Relaxed structures: Sc3Se2S2

Biaxial strain was applied to Sc3Se2S2 in the (001) plane. Positive strain is tensile. Indices refer to the conventional cell of the ordered crystal (C2/m). The atoms and the rest of the lattice relaxed, so that the only stress is the imposed one.

Sc3Se2S2 (C2/m), relaxed in HSE06:
{"group": "C2/m", "cell": {"a": 12.3, "b": 3.713, "c": 6.568, "beta": 99.55}, "sites": [["S", "4i", 0.1275, 0.5, 0.8889], ["Sc", "2a", 0, 0, 0], ["Sc", "4i", 0.2445, 0, 0.7505], ["Se", "4i", 0.1232, 0, 0.3735]]}

Sc3Se2S2 (C2/m), relaxed in HISS+SOC:
{"group": "C2/m", "cell": {"a": 12.286, "b": 3.711, "c": 6.572, "beta": 99.54}, "sites": [["S", "4i", 0.128, 0.5, 0.8906], ["Sc", "2a", 0, 0, 0], ["Sc", "4i", 0.2436, 0, 0.7499], ["Se", "4i", 0.124, 0, 0.3725]]}

Sc3Se2S2 (C2/m), +1% biaxial strain in the (001) plane, relaxed in r2SCAN:
{"group": "C2/m", "cell": {"a": 12.468, "b": 3.76, "c": 6.541, "beta": 99.41}, "sites": [["S", "4i", 0.1273, 0.5, 0.8883], ["Sc", "2a", 0, 0, 0], ["Sc", "4i", 0.2448, 0, 0.7507], ["Se", "4i", 0.1248, 0, 0.3731]]}

Sc3Se2S2 (C2/m), +1% biaxial strain in the (001) plane, relaxed in PBEsol:
{"group": "C2/m", "cell": {"a": 12.291, "b": 3.705, "c": 6.435, "beta": 99.18}, "sites": [["S", "4i", 0.1265, 0.5, 0.8843], ["Sc", "2a", 0, 0, 0], ["Sc", "4i", 0.2468, 0, 0.7518], ["Se", "4i", 0.1216, 0, 0.3771]]}

Sc3Se2S2 (C2/m), +1% biaxial strain in the (001) plane, relaxed in HSE06:
{"group": "C2/m", "cell": {"a": 12.423, "b": 3.75, "c": 6.536, "beta": 99.49}, "sites": [["S", "4i", 0.1274, 0.5, 0.8886], ["Sc", "2a", 0, 0, 0], ["Sc", "4i", 0.2444, 0, 0.7515], ["Se", "4i", 0.1247, 0, 0.3728]]}

Sc3Se2S2 (C2/m), +1% biaxial strain in the (001) plane, relaxed in HISS+SOC:
{"group": "C2/m", "cell": {"a": 12.409, "b": 3.748, "c": 6.539, "beta": 99.48}, "sites": [["S", "4i", 0.1279, 0.5, 0.8902], ["Sc", "2a", 0, 0, 0], ["Sc", "4i", 0.2435, 0, 0.7509], ["Se", "4i", 0.1255, 0, 0.3717]]}

Sc3Se2S2 (C2/m), +2% biaxial strain in the (001) plane, relaxed in r2SCAN:
{"group": "C2/m", "cell": {"a": 12.592, "b": 3.797, "c": 6.511, "beta": 99.38}, "sites": [["S", "4i", 0.1272, 0.5, 0.888], ["Sc", "2a", 0, 0, 0], ["Sc", "4i", 0.2447, 0, 0.7515], ["Se", "4i", 0.1262, 0, 0.3722]]}

Sc3Se2S2 (C2/m), +2% biaxial strain in the (001) plane, relaxed in PBEsol:
{"group": "C2/m", "cell": {"a": 12.412, "b": 3.742, "c": 6.403, "beta": 99.09}, "sites": [["S", "4i", 0.1265, 0.5, 0.8842], ["Sc", "2a", 0, 0, 0], ["Sc", "4i", 0.2465, 0, 0.7526], ["Se", "4i", 0.1231, 0, 0.3763]]}

Sc3Se2S2 (C2/m), +2% biaxial strain in the (001) plane, relaxed in HSE06:
{"group": "C2/m", "cell": {"a": 12.546, "b": 3.787, "c": 6.505, "beta": 99.46}, "sites": [["S", "4i", 0.1274, 0.5, 0.8883], ["Sc", "2a", 0, 0, 0], ["Sc", "4i", 0.2443, 0, 0.7523], ["Se", "4i", 0.1262, 0, 0.372]]}

Sc3Se2S2 (C2/m), +2% biaxial strain in the (001) plane, relaxed in HISS+SOC:
{"group": "C2/m", "cell": {"a": 12.532, "b": 3.785, "c": 6.509, "beta": 99.46}, "sites": [["S", "4i", 0.1278, 0.5, 0.8899], ["Sc", "2a", 0, 0, 0], ["Sc", "4i", 0.2433, 0, 0.7518], ["Se", "4i", 0.127, 0, 0.3709]]}

Sc3Se2S2 (C2/m), +3% biaxial strain in the (001) plane, relaxed in r2SCAN:
{"group": "C2/m", "cell": {"a": 12.715, "b": 3.835, "c": 6.482, "beta": 99.38}, "sites": [["S", "4i", 0.1272, 0.5, 0.8877], ["Sc", "2a", 0, 0, 0], ["Sc", "4i", 0.2445, 0, 0.7523], ["Se", "4i", 0.1277, 0, 0.3712]]}

Sc3Se2S2 (C2/m), +3% biaxial strain in the (001) plane, relaxed in PBEsol:
{"group": "C2/m", "cell": {"a": 12.534, "b": 3.779, "c": 6.372, "beta": 99.01}, "sites": [["S", "4i", 0.1264, 0.5, 0.884], ["Sc", "2a", 0, 0, 0], ["Sc", "4i", 0.2463, 0, 0.7533], ["Se", "4i", 0.1246, 0, 0.3754]]}

Sc3Se2S2 (C2/m), +3% biaxial strain in the (001) plane, relaxed in HSE06:
{"group": "C2/m", "cell": {"a": 12.669, "b": 3.824, "c": 6.477, "beta": 99.45}, "sites": [["S", "4i", 0.1274, 0.5, 0.888], ["Sc", "2a", 0, 0, 0], ["Sc", "4i", 0.2441, 0, 0.7532], ["Se", "4i", 0.1277, 0, 0.371]]}

Sc3Se2S2 (C2/m), +3% biaxial strain in the (001) plane, relaxed in HISS+SOC:
{"group": "C2/m", "cell": {"a": 12.655, "b": 3.822, "c": 6.482, "beta": 99.45}, "sites": [["S", "4i", 0.1279, 0.5, 0.8897], ["Sc", "2a", 0, 0, 0], ["Sc", "4i", 0.2431, 0, 0.7526], ["Se", "4i", 0.1286, 0, 0.3699]]}

Sc3Se2S2 (C2/m), +3% biaxial strain in the (001) plane, other dimensions held, relaxed in r2SCAN:
{"group": "C2/m", "cell": {"a": 12.715, "b": 3.835, "c": 6.58, "beta": 99.74}, "sites": [["S", "4i", 0.1274, 0.5, 0.8899], ["Sc", "2a", 0, 0, 0], ["Sc", "4i", 0.2436, 0, 0.7519], ["Se", "4i", 0.1286, 0, 0.3692]]}

Sc3Se2S2 (C2/m), +3% biaxial strain in the (001) plane, other dimensions held, relaxed in PBEsol:
{"group": "C2/m", "cell": {"a": 12.534, "b": 3.779, "c": 6.475, "beta": 99.58}, "sites": [["S", "4i", 0.1266, 0.5, 0.8862], ["Sc", "2a", 0, 0, 0], ["Sc", "4i", 0.2452, 0, 0.7531], ["Se", "4i", 0.1257, 0, 0.3729]]}

Sc3Se2S2 (C2/m), +3% biaxial strain in the (001) plane, other dimensions held, relaxed in HSE06:
{"group": "C2/m", "cell": {"a": 12.669, "b": 3.824, "c": 6.574, "beta": 99.82}, "sites": [["S", "4i", 0.1276, 0.5, 0.8903], ["Sc", "2a", 0, 0, 0], ["Sc", "4i", 0.243, 0, 0.7529], ["Se", "4i", 0.1288, 0, 0.3689]]}

Sc3Se2S2 (C2/m), +3% biaxial strain in the (001) plane, other dimensions held, relaxed in HISS+SOC:
{"group": "C2/m", "cell": {"a": 12.655, "b": 3.822, "c": 6.577, "beta": 99.81}, "sites": [["S", "4i", 0.1281, 0.5, 0.8919], ["Sc", "2a", 0, 0, 0], ["Sc", "4i", 0.2419, 0, 0.7523], ["Se", "4i", 0.1297, 0, 0.3678]]}
